Relaxed structures: IrAgCuAl9

One point defect at a time was put into IrAgCuAl9: Ir-on-Al antisite (next to 4 Ag and 8 Al); Al vacancy (next to 8 Al and 4 Ir); C interstitial. The perfect cell has 24 atoms. Its lattice was held, and the atoms relaxed.

A neutral Ir-on-Al antisite (next to 4 Ag and 8 Al) in IrAgCuAl9 (P4mm), 24-atom cell, relaxed in PBEsol (VASP):
{"group": "I4mm", "cell": {"a": 5.555, "c": 23.507}, "sites": [["Ag", "4b", 0, 0.5, 0.001], ["Al", "2a", 0, 0, 0.1695], ["Al", "2a", 0, 0, 0.3345], ["Al", "2a", 0, 0, 0.4986], ["Al", "2a", 0, 0, 0.669], ["Al", "2a", 0, 0, 0.8317], ["Al", "8c", 0.2448, 0.2448, 0.915], ["Al", "8c", 0.2449, 0.2449, 0.0834], ["Al", "8c", 0.2499, 0.2499, 0.7528], ["Cu", "4b", 0, 0.5, 0.1628], ["Ir", "2a", 0, 0, 0.9913], ["Ir", "4b", 0, 0.5, 0.3367]]}

A neutral Al vacancy (next to 8 Al and 4 Ir) in IrAgCuAl9 (P4mm), 24-atom cell, relaxed in PBEsol (VASP):
{"group": "I4mm", "cell": {"a": 5.555, "c": 23.507}, "sites": [["Ag", "4b", 0, 0.5, 0.4972], ["Al", "2a", 0, 0, 0.1721], ["Al", "2a", 0, 0, 0.496], ["Al", "2a", 0, 0, 0.6749], ["Al", "2a", 0, 0, 0.8316], ["Al", "2a", 0, 0, 0.9931], ["Al", "8c", 0.2411, 0.2411, 0.4047], ["Al", "8c", 0.2419, 0.2419, 0.2579], ["Al", "8c", 0.2497, 0.2497, 0.5879], ["Cu", "4b", 0, 0.5, 0.1707], ["Ir", "4b", 0, 0.5, 0.3318]]}

A neutral C interstitial in IrAgCuAl9 (P4mm), 24-atom cell, relaxed in PBEsol (VASP):
25
Lattice="-3.9277 3.9277 0 -3.9277 -3.9277 0 3.9277 0 11.7534" pbc="T T T"
Al -1.999 1.983 0.044
C -1.998 -1.945 2.015
Al -4.021 -1.385 2.104
Al -6.486 -0.04 2.103
Al -1.438 0.078 2.105
Al -3.903 1.423 2.104
Al -1.998 1.983 4.02
Al -1.998 -1.946 4.08
Cu -3.962 0.018 4.236
Cu -0.033 0.017 4.236
Al -0.03 -1.947 5.964
Al -1.996 0.023 5.963
Al 1.927 0.014 5.964
Al -0.039 1.985 5.963
Al -1.998 -1.945 7.805
Ir -3.963 0.019 7.837
Ir -0.035 0.02 7.837
Al -1.998 1.983 7.842
Al -0.041 -1.946 9.664
Al -1.998 0.012 9.664
Al 1.928 0.026 9.664
Al -0.028 1.984 9.664
Ag -3.963 0.019 11.569
Ag -0.036 0.019 11.569
Al 1.929 -1.945 11.692
